Relaxed structures: Co5Ge2Si3

Biaxial strain was applied to Co5Ge2Si3 in the (001) plane. Positive strain is tensile. Indices refer to the conventional cell of the ordered crystal (P4/mmm). The atoms and the rest of the lattice relaxed, so that the only stress is the imposed one.

Co5Ge2Si3 (P4/mmm), spin-polarized, relaxed in PBE (VASP):
{"group": "P4/mmm", "cell": {"a": 2.79, "c": 14.78}, "sites": [["Co", "1b", 0, 0, 0.5], ["Co", "2g", 0, 0, 0.0932], ["Co", "2g", 0, 0, 0.278], ["Ge", "2h", 0.5, 0.5, 0.3932], ["Si", "1c", 0.5, 0.5, 0], ["Si", "2h", 0.5, 0.5, 0.1901]]}

Co5Ge2Si3 (P4/mmm), -0.5% biaxial strain in the (001) plane, spin-polarized, relaxed in PBE (VASP):
{"group": "P4/mmm", "cell": {"a": 2.777, "c": 14.869}, "sites": [["Co", "1b", 0, 0, 0.5], ["Co", "2g", 0, 0, 0.0931], ["Co", "2g", 0, 0, 0.2778], ["Ge", "2h", 0.5, 0.5, 0.3931], ["Si", "1c", 0.5, 0.5, 0], ["Si", "2h", 0.5, 0.5, 0.19]]}

Co5Ge2Si3 (P4/mmm), +0.5% biaxial strain in the (001) plane, spin-polarized, relaxed in PBE (VASP):
{"group": "P4/mmm", "cell": {"a": 2.804, "c": 14.688}, "sites": [["Co", "1b", 0, 0, 0.5], ["Co", "2g", 0, 0, 0.0932], ["Co", "2g", 0, 0, 0.2783], ["Ge", "2h", 0.5, 0.5, 0.3933], ["Si", "1c", 0.5, 0.5, 0], ["Si", "2h", 0.5, 0.5, 0.1903]]}

Co5Ge2Si3 (P4/mmm), +1% biaxial strain in the (001) plane, spin-polarized, relaxed in PBE (VASP):
{"group": "P4/mmm", "cell": {"a": 2.818, "c": 14.596}, "sites": [["Co", "1b", 0, 0, 0.5], ["Co", "2g", 0, 0, 0.0932], ["Co", "2g", 0, 0, 0.2786], ["Ge", "2h", 0.5, 0.5, 0.3933], ["Si", "1c", 0.5, 0.5, 0], ["Si", "2h", 0.5, 0.5, 0.1904]]}

Co5Ge2Si3 (P4/mmm), +1% biaxial strain in the (001) plane, other dimensions held, spin-polarized, relaxed in PBE (VASP):
{"group": "P4/mmm", "cell": {"a": 2.818, "c": 14.778}, "sites": [["Co", "1b", 0, 0, 0.5], ["Co", "2g", 0, 0, 0.093], ["Co", "2g", 0, 0, 0.2774], ["Ge", "2h", 0.5, 0.5, 0.3932], ["Si", "1c", 0.5, 0.5, 0], ["Si", "2h", 0.5, 0.5, 0.1901]]}
